Crystal record: CaMg2WO6 (R3)

CaMg2WO6 was modelled from CaZn2TeO6 (R3) by replacing Te by W, then replacing Zn by Mg.

r2SCAN: meta-GGA DFT (our DFT code), gave the structure
HSE06: hybrid DFT (VASP), relaxed for itself
PBEsol: plane-wave DFT (our DFT code), relaxed for itself

Computing times, on virtual CPUs of a shared AMD EPYC server
Method | k-points | One run
r2SCAN (our DFT code) | 6×6×6 | 73 s on 1 CPU
PBEsol (our DFT code) | 6×6×6 | 47 s on 1 CPU
r2SCAN+D3(BJ) (our DFT code) | 6×6×6 | 50 s on 1 CPU
DD-r2SCANH (our DFT code) | 3×3×3 | 66 s on 1 CPU
HSE06 (VASP) | 3×3×3 | not given
One run is the wall time to compute the 10-atom cell from scratch, at fixed geometry with those k-points, plus any analysis of its bands, orbitals and charges, which differs between methods. One run of DD-r2SCANH (our DFT code) leaves out the run for its permittivity. Semilocal runs correct the energies, forces and stresses of HSE06 (VASP) for a coarse k-mesh, and a single run's time leaves them out.

Spin-orbit coupling is left out of the properties listed below, though the crystal holds W. The HSE06 k-mesh is coarse, which can put its gap about 0.05 eV off.

data_CaMg2WO6
_symmetry_space_group_name_H-M 'R3'
_symmetry_Int_Tables_number 146
_cell_length_a 5.282
_cell_length_b 5.282
_cell_length_c 14.268
_cell_angle_alpha 90
_cell_angle_beta 90
_cell_angle_gamma 120
loop_
_atom_site_label
_atom_site_fract_x
_atom_site_fract_y
_atom_site_fract_z
O1 0.0258 0.3445 0.1134
O2 0.2946 0.3713 0.2686
Ca1 0 0 0.9925
Mg1 0 0 0.2095
Mg2 0 0 0.7116
W1 0 0 0.5097

Ca has 6 O at 2.23 to 2.46 Å; Mg has 6 O at 1.98 to 2.23 Å; W has 6 O at 1.89 to 1.97 Å.

At 0 K, r2SCAN finds no imaginary vibration at the zone centre.

Band gap (eV): r2SCAN gives 3.81, HSE06 gives 4.96, PBEsol gives 3.40
Formation energy (eV/atom): r2SCAN gives −2.831, HSE06 gives −2.668, PBEsol gives −2.661
Volume per atom (Å³): r2SCAN gives 11.49, HSE06 gives 11.53, PBEsol gives 11.47
Mean static permittivity: r2SCAN gives 14.4, PBEsol gives 15.3
Bulk modulus (GPa): PBEsol gives 129
Harmonic-mean electron mass (m_e): PBEsol gives 2.519

In r2SCAN the gap is nearly direct; the valence edge is mainly O p; the conduction edge is mainly W d and O p.